Relaxed structures: Fe

Films of Fe with (111) faces were cut to different thicknesses. Each has the bulk's composition, and bare surfaces. The in-plane lattice was held at the bulk's, and all atoms relaxed.

The (111) surface of Fe (Im-3m), 6.4 Å film, spin-polarized, relaxed in PBEsol (VASP):
8
Lattice="3.9424 0 0 -1.9712 3.4142 0 0 0 18.6332" pbc="T T F"
Fe 0 2.276 6.589
Fe 1.971 1.138 7.363
Fe 0 0 7.993
Fe 0 2.276 8.919
Fe 1.971 1.138 9.714
Fe 0 0 10.64
Fe 0 2.276 11.27
Fe 1.971 1.138 12.045
